Relaxed structures: NiAu3

One point defect at a time was put into NiAu3: Au vacancy (12-fold site); Au vacancy (13-fold site); C interstitial. The perfect cell has 32 atoms. Its lattice was held, and the atoms relaxed.

NiAu3 (P4/mmm), relaxed in r2SCAN:
{"group": "P4/mmm", "cell": {"a": 2.913, "c": 7.411}, "sites": [["Au", "1b", 0, 0, 0.5], ["Au", "2h", 0.5, 0.5, 0.221], ["Ni", "1a", 0, 0, 0]]}

A neutral Au vacancy (12-fold site) in NiAu3 (P4/mmm), 32-atom cell, relaxed in r2SCAN:
{"group": "I4/mmm", "cell": {"a": 8.239, "c": 14.822}, "sites": [["Au", "2b", 0, 0, 0.5], ["Au", "4c", 0, 0.5, 0], ["Au", "8h", 0.2437, 0.2437, 0], ["Au", "16n", 0, 0.246, 0.1381], ["Au", "16n", 0, 0.2511, 0.3613], ["Ni", "4d", 0, 0.5, 0.25], ["Ni", "4e", 0, 0, 0.2506], ["Ni", "8f", 0.25, 0.25, 0.25]]}

A neutral Au vacancy (12-fold site) in NiAu3 (P4/mmm), 32-atom cell, relaxed in PBEsol:
{"group": "I4/mmm", "cell": {"a": 8.155, "c": 14.75}, "sites": [["Au", "2b", 0, 0, 0.5], ["Au", "4c", 0, 0.5, 0], ["Au", "8h", 0.2442, 0.2442, 0], ["Au", "16n", 0, 0.2461, 0.1372], ["Au", "16n", 0, 0.2511, 0.3624], ["Ni", "4d", 0, 0.5, 0.25], ["Ni", "4e", 0, 0, 0.2507], ["Ni", "8f", 0.25, 0.25, 0.25]]}

A neutral Au vacancy (13-fold site) in NiAu3 (P4/mmm), 32-atom cell, relaxed in r2SCAN:
{"group": "I4mm", "cell": {"a": 8.239, "c": 14.822}, "sites": [["Au", "2a", 0, 0, 0.3855], ["Au", "2a", 0, 0, 0.6156], ["Au", "2a", 0, 0, 0.8859], ["Au", "4b", 0, 0.5, 0.1067], ["Au", "4b", 0, 0.5, 0.3947], ["Au", "8c", 0.2449, 0.2449, 0.1103], ["Au", "8c", 0.2495, 0.2495, 0.3897], ["Au", "8d", 0, 0.2467, 0.2467], ["Au", "8d", 0, 0.2544, 0.7499], ["Ni", "8d", 0, 0.2375, 0.0015], ["Ni", "8d", 0, 0.2428, 0.5016]]}

A neutral Au vacancy (13-fold site) in NiAu3 (P4/mmm), 32-atom cell, relaxed in PBEsol:
{"group": "I4mm", "cell": {"a": 8.155, "c": 14.75}, "sites": [["Au", "2a", 0, 0, 0.3847], ["Au", "2a", 0, 0, 0.6165], ["Au", "2a", 0, 0, 0.8845], ["Au", "4b", 0, 0.5, 0.1076], ["Au", "4b", 0, 0.5, 0.3937], ["Au", "8c", 0.2457, 0.2457, 0.1113], ["Au", "8c", 0.2496, 0.2496, 0.3888], ["Au", "8d", 0, 0.2469, 0.2469], ["Au", "8d", 0, 0.2545, 0.7499], ["Ni", "8d", 0, 0.237, 0.0017], ["Ni", "8d", 0, 0.2429, 0.5015]]}

A neutral C interstitial in NiAu3 (P4/mmm), 32-atom cell, relaxed in r2SCAN:
{"group": "I4/mmm", "cell": {"a": 8.239, "c": 14.822}, "sites": [["Au", "4e", 0, 0, 0.143], ["Au", "4e", 0, 0, 0.3848], ["Au", "8g", 0, 0.5, 0.1003], ["Au", "16m", 0.2498, 0.2498, 0.1103], ["Au", "16n", 0, 0.2613, 0.2567], ["C", "2a", 0, 0, 0], ["Ni", "8i", 0, 0.2243, 0], ["Ni", "8j", 0, 0.2383, 0.5]]}

A neutral C interstitial in NiAu3 (P4/mmm), 32-atom cell, relaxed in PBEsol:
{"group": "I4/mmm", "cell": {"a": 8.155, "c": 14.75}, "sites": [["Au", "4e", 0, 0, 0.141], ["Au", "4e", 0, 0, 0.3835], ["Au", "8g", 0, 0.5, 0.1017], ["Au", "16m", 0.2499, 0.2499, 0.3886], ["Au", "16n", 0, 0.2606, 0.2556], ["C", "2a", 0, 0, 0], ["Ni", "8i", 0, 0.2271, 0], ["Ni", "8j", 0, 0.2382, 0.5]]}
